Crystal record: Ge2Zn3As2O2 (I4/mmm)

This crystal was built from Pb2Zn3As2O2 (I4/mmm; itself made from Ba2Zn3As2O2 by substitution) by replacing Pb by Sr, then replacing Sr by Ge.

Method
The DFT code relaxed the cell in PBEsol, with the DFT code's soft PAW datasets, plane waves to 420 eV, Gaussian smearing of 0.1 eV. A copy was also relaxed with the machine-learned potential SevenNet-0 and r2SCAN.

Computing times, on virtual CPUs of a shared Intel Xeon (Granite Rapids) server
Method | k-points | One run
PBEsol | 8×8×8 | 27 s on 1 CPU
r2SCAN | 8×8×8 | 59 s on 1 CPU
HSE06 | 4×4×4 | 55 s on 6 CPUs
SevenNet-0 | n/a | under 1 s on 1 CPU
One run is the wall time to compute the 9-atom cell from scratch, at fixed geometry with those k-points, plus any analysis of its bands, orbitals and charges, which differs between methods.

A machine-learned potential finds that this structure, once disturbed, distorts and gains at least 180 meV per atom. The density of states is a broadened average over interpolated bands, and can be 20% or more from the value at the Fermi level itself.

Structure
{"space_group": "I4/mmm (No. 139)", "abc_angstrom": [3.969, 3.969, 17.497], "angles": [90, 90, 90], "sites": [["O", "4c", 0, 0.5, 0], ["Zn", "2a", 0, 0, 0], ["Zn", "4d", 0, 0.5, 0.25], ["As", "4e", 0, 0, 0.1596], ["Ge", "4e", 0, 0, 0.4193]]}

Properties
Method | Formation energy (eV/atom) | Volume per atom (Å³) | Density of states at E_F (states/eV per atom) | Highest phonon at Γ (cm⁻¹)
PBEsol | −0.356 | 15.31 | 0.07 | 560
SevenNet-0 | −0.361 | 16.39 | n/a | 512
r2SCAN | −0.333 | 15.70 | 0.06 | n/a

It has no band gap in PBEsol.

Stability
At 0 K, PBEsol finds it unstable, with imaginary vibration at the zone centre (down to 264i cm⁻¹).